Relaxed structures: Zr8N7

One point defect at a time was put into Zr8N7: N vacancy (site 2 of 4); N interstitial. The perfect cell has 30 atoms. Its lattice was held, and the atoms relaxed.

Zr8N7 (C2/m), relaxed in r2SCAN:
{"group": "C2/m", "cell": {"a": 11.244, "b": 6.499, "c": 5.618, "beta": 109.68}, "sites": [["N", "2a", 0, 0, 0], ["N", "4e", 0.25, 0.25, 0], ["N", "4h", 0, 0.2482, 0.5], ["N", "4i", 0.2489, 0, 0.4986], ["Zr", "4i", 0.125, 0, 0.7493], ["Zr", "4i", 0.1277, 0.5, 0.7421], ["Zr", "8j", 0.1273, 0.2442, 0.2564]]}

Zr8N7 (C2/m), relaxed in PBEsol:
{"group": "C2/m", "cell": {"a": 11.164, "b": 6.454, "c": 5.572, "beta": 109.69}, "sites": [["N", "2a", 0, 0, 0], ["N", "4e", 0.25, 0.25, 0], ["N", "4h", 0, 0.2494, 0.5], ["N", "4i", 0.2494, 0, 0.499], ["Zr", "4i", 0.125, 0, 0.7494], ["Zr", "4i", 0.128, 0.5, 0.7414], ["Zr", "8j", 0.1277, 0.2435, 0.2571]]}

A neutral N vacancy (site 2 of 4) in Zr8N7 (C2/m), 30-atom cell, relaxed in r2SCAN:
{"group": "P-1", "cell": {"a": 6.499, "b": 7.243, "c": 9.747, "alpha": 81.36, "beta": 70.53, "gamma": 63.34}, "sites": [["N", "1a", 0, 0, 0], ["N", "1d", 0.5, 0, 0], ["N", "1g", 0, 0.5, 0.5], ["N", "2i", 0.0021, 0.2493, 0.248], ["N", "2i", 0.2472, 0.2503, 0.7523], ["N", "2i", 0.2475, 0.4995, 0.0013], ["N", "2i", 0.2482, 0.751, 0.2501], ["N", "2i", 0.2485, 0.9993, 0.5008], ["Zr", "2i", 0.1165, 0.505, 0.2512], ["Zr", "2i", 0.1174, 0.754, 0.5013], ["Zr", "2i", 0.1184, 0.0045, 0.748], ["Zr", "2i", 0.1241, 0.251, 0.0001], ["Zr", "2i", 0.3685, 0.4954, 0.7565], ["Zr", "2i", 0.3687, 0.2436, 0.5054], ["Zr", "2i", 0.3713, 0.9931, 0.2508], ["Zr", "2i", 0.3733, 0.7482, 0.0075]]}

A neutral N vacancy (site 2 of 4) in Zr8N7 (C2/m), 30-atom cell, relaxed in PBEsol:
{"group": "P-1", "cell": {"a": 6.454, "b": 7.188, "c": 9.674, "alpha": 81.48, "beta": 70.51, "gamma": 63.32}, "sites": [["N", "1b", 0, 0, 0.5], ["N", "1c", 0, 0.5, 0], ["N", "1e", 0.5, 0.5, 0], ["N", "2i", 0.0002, 0.7505, 0.2504], ["N", "2i", 0.2499, 0.0005, 0.0009], ["N", "2i", 0.2504, 0.2502, 0.2488], ["N", "2i", 0.2512, 0.4983, 0.4991], ["N", "2i", 0.4997, 0.7505, 0.2487], ["Zr", "2i", 0.1163, 0.2555, 0.4987], ["Zr", "2i", 0.1195, 0.7513, 0.0079], ["Zr", "2i", 0.1217, 0.4926, 0.7496], ["Zr", "2i", 0.1339, 0.9946, 0.2508], ["Zr", "2i", 0.3653, 0.5056, 0.2512], ["Zr", "2i", 0.3745, 0.7429, 0.4939], ["Zr", "2i", 0.375, 0.0049, 0.7573], ["Zr", "2i", 0.3753, 0.2495, 0.0002]]}

A neutral N interstitial in Zr8N7 (C2/m), 30-atom cell, relaxed in r2SCAN:
{"group": "C2/m", "cell": {"a": 12.946, "b": 6.499, "c": 11.237, "beta": 125.13}, "sites": [["N", "2a", 0, 0, 0], ["N", "2c", 0, 0, 0.5], ["N", "2d", 0, 0.5, 0.5], ["N", "4i", 0.249, 0, 0.4981], ["N", "4i", 0.2497, 0.5, 0], ["N", "8j", 0.0003, 0.25, 0.252], ["N", "8j", 0.2483, 0.25, 0.748], ["Zr", "4i", 0.1237, 0, 0.2474], ["Zr", "4i", 0.1258, 0, 0.7532], ["Zr", "4i", 0.1274, 0.5, 0.2547], ["Zr", "4i", 0.1274, 0.5, 0.7532], ["Zr", "8j", 0.1263, 0.25, 0.5], ["Zr", "8j", 0.1271, 0.2439, 0]]}
